Crystal record: SnAl2 (P6222)

SnAl2 was derived from TaGe2 (P6222) by replacing Ge by Al, then replacing Ta by Sn.

Structure relaxed by PBEsol in our DFT code. Relaxed separately: the machine-learned potential PET-OMat-S, r2SCAN (our DFT code) and RPBE (VASP).

Computing times, on virtual CPUs of a shared Intel Xeon (Granite Rapids) server
Method | k-points | One run
PBEsol (our DFT code) | 8×8×5 | 41 s on 1 CPU
RPBE (VASP) | 8×8×5 | not given
r2SCAN (our DFT code) | 8×8×5 | 29 s on 1 CPU
PET-OMat-S | n/a | under 1 s on 1 CPU
One run is the wall time to compute the 9-atom cell from scratch, at fixed geometry with those k-points, plus any analysis of its bands, orbitals and charges, which differs between methods.

The density of states is a broadened average over interpolated bands, and can be 20% or more from the value at the Fermi level itself. PBEsol: This metal's shear constants change too much with the k-mesh or smearing to give.

The crystal is hexagonal (P6222). Its primitive cell in POSCAR format:
SnAl2
1.0
5.1633 0 0
-2.5817 4.4716 0
0 0 7.8272
Al Sn
6 3
Direct
0.1637 0.3275 0.5
0.8363 0.1637 0.8333
0.3275 0.1637 0.1667
0.6725 0.8363 0.1667
0.1637 0.8363 0.8333
0.8363 0.6725 0.5
0.5 0 0.5
0.5 0.5 0.8333
0 0.5 0.1667

Property | PBEsol | PET-OMat-S | r2SCAN | RPBE
Formation energy (eV/atom) | 0.148 | 0.165 | 0.280 | 0.205
Volume per atom (Å³) | 20.08 | 21.34 | 20.04 | 21.28
Bulk modulus (GPa) | n/a | 56 | n/a | n/a
Density of states at E_F (states/eV per atom) | 0.49 | n/a | 0.45 | 0.51
Highest phonon at Γ (cm⁻¹) | 212 | 192 | n/a | n/a

It has no band gap in PBEsol, and the states at the Fermi level are mainly Al p, Sn p and Al s.

At 0 K, PBEsol finds a vibration that is very soft or unstable. In PBEsol it is unstable against its elements.